Relaxed structures: NbW3Se8

A uniaxial stress strained NbW3Se8 along [100]. Positive strain is tensile. Indices refer to the conventional cell of the ordered crystal (Pmm2). On the hexagonal axes of the simpler crystal in which Nb and W aren't told apart, [100] is of the type <11-20>. The atoms and the rest of the lattice relaxed, so that the only stress is the imposed one.

NbW3Se8 (Pmm2), +1.2% uniaxial strain along [100], relaxed in PBE+D3(BJ) (VASP):
{"group": "Pmm2", "cell": {"a": 3.357, "b": 12.635, "c": 5.732}, "sites": [["Nb", "1d", 0.5, 0.5, 0.8252], ["Se", "2g", 0, 0.1319, 0.3321], ["Se", "2g", 0, 0.3639, 0.665], ["Se", "2h", 0.5, 0.1318, 0.8322], ["Se", "2h", 0.5, 0.369, 0.1709], ["W", "1a", 0, 0, 0.6663], ["W", "1b", 0, 0.5, 0.3415], ["W", "1c", 0.5, 0, 0.1666]]}

NbW3Se8 (Pmm2), +2.4% uniaxial strain along [100], relaxed in PBE+D3(BJ) (VASP):
{"group": "Pmm2", "cell": {"a": 3.396, "b": 12.615, "c": 5.716}, "sites": [["Nb", "1d", 0.5, 0.5, 0.8253], ["Se", "2g", 0, 0.1316, 0.3307], ["Se", "2g", 0, 0.3642, 0.6664], ["Se", "2h", 0.5, 0.1315, 0.8308], ["Se", "2h", 0.5, 0.3693, 0.1723], ["W", "1a", 0, 0, 0.666], ["W", "1b", 0, 0.5, 0.3418], ["W", "1c", 0.5, 0, 0.1663]]}

NbW3Se8 (Pmm2), +3.6% uniaxial strain along [100], relaxed in PBE+D3(BJ) (VASP):
{"group": "Pmm2", "cell": {"a": 3.436, "b": 12.597, "c": 5.7}, "sites": [["Nb", "1d", 0.5, 0.5, 0.8263], ["Se", "2g", 0, 0.1314, 0.3284], ["Se", "2g", 0, 0.3645, 0.6688], ["Se", "2h", 0.5, 0.1312, 0.8285], ["Se", "2h", 0.5, 0.3695, 0.1747], ["W", "1a", 0, 0, 0.6648], ["W", "1b", 0, 0.5, 0.343], ["W", "1c", 0.5, 0, 0.1651]]}

NbW3Se8 (Pmm2), +3.6% uniaxial strain along [100], other dimensions held, relaxed in PBE+D3(BJ) (VASP):
{"group": "Pmm2", "cell": {"a": 3.436, "b": 12.654, "c": 5.746}, "sites": [["Nb", "1d", 0.5, 0.5, 0.826], ["Se", "2g", 0, 0.1305, 0.3295], ["Se", "2g", 0, 0.3654, 0.6675], ["Se", "2h", 0.5, 0.1304, 0.8296], ["Se", "2h", 0.5, 0.3704, 0.1737], ["W", "1a", 0, 0, 0.6653], ["W", "1b", 0, 0.5, 0.3424], ["W", "1c", 0.5, 0, 0.1655]]}
